Relaxed structures: Zn4SSe2Te

In Zn4SSe2Te at 2 GPa, every Zn atom was replaced by Mg, Cd or Hg. Each began in the structure of Zn4SSe2Te, and the atoms and the lattice relaxed at 2 GPa within its symmetry.

Zn4SSe2Te (Pmm2), at 2 GPa, relaxed in r2SCAN (VASP):
{"group": "Pmm2", "cell": {"a": 4.006, "b": 8.022, "c": 5.613}, "sites": [["S", "1b", 0, 0.5, 0.7497], ["Se", "2h", 0.5, 0.2638, 0.2509], ["Te", "1a", 0, 0, 0.751], ["Zn", "1c", 0.5, 0, 0.464], ["Zn", "1d", 0.5, 0.5, 0.5273], ["Zn", "2g", 0, 0.2712, 0.0031]]}

Mg4SSe2Te (Pmm2), at 2 GPa, relaxed in r2SCAN (VASP):
{"group": "Pmm2", "cell": {"a": 4.193, "b": 8.443, "c": 5.844}, "sites": [["Mg", "1c", 0.5, 0, 0.4574], ["Mg", "1d", 0.5, 0.5, 0.5283], ["Mg", "2g", 0, 0.2736, 0.0045], ["S", "1b", 0, 0.5, 0.7486], ["Se", "2h", 0.5, 0.2657, 0.2515], ["Te", "1a", 0, 0, 0.7537]]}

Cd4SSe2Te (Pmm2), at 2 GPa, relaxed in r2SCAN (VASP):
{"group": "Pmm2", "cell": {"a": 4.322, "b": 8.661, "c": 6.063}, "sites": [["Cd", "1c", 0.5, 0, 0.4641], ["Cd", "1d", 0.5, 0.5, 0.5275], ["Cd", "2g", 0, 0.2688, 0.0031], ["S", "1b", 0, 0.5, 0.7487], ["Se", "2h", 0.5, 0.264, 0.2511], ["Te", "1a", 0, 0, 0.7514]]}

Hg4SSe2Te (Pmm2), at 2 GPa, relaxed in r2SCAN (VASP):
{"group": "Pmm2", "cell": {"a": 4.344, "b": 8.697, "c": 6.136}, "sites": [["Hg", "1c", 0.5, 0, 0.4586], ["Hg", "1d", 0.5, 0.5, 0.5353], ["Hg", "2g", 0, 0.263, 0.002], ["S", "1b", 0, 0.5, 0.753], ["Se", "2h", 0.5, 0.2654, 0.2515], ["Te", "1a", 0, 0, 0.7462]]}
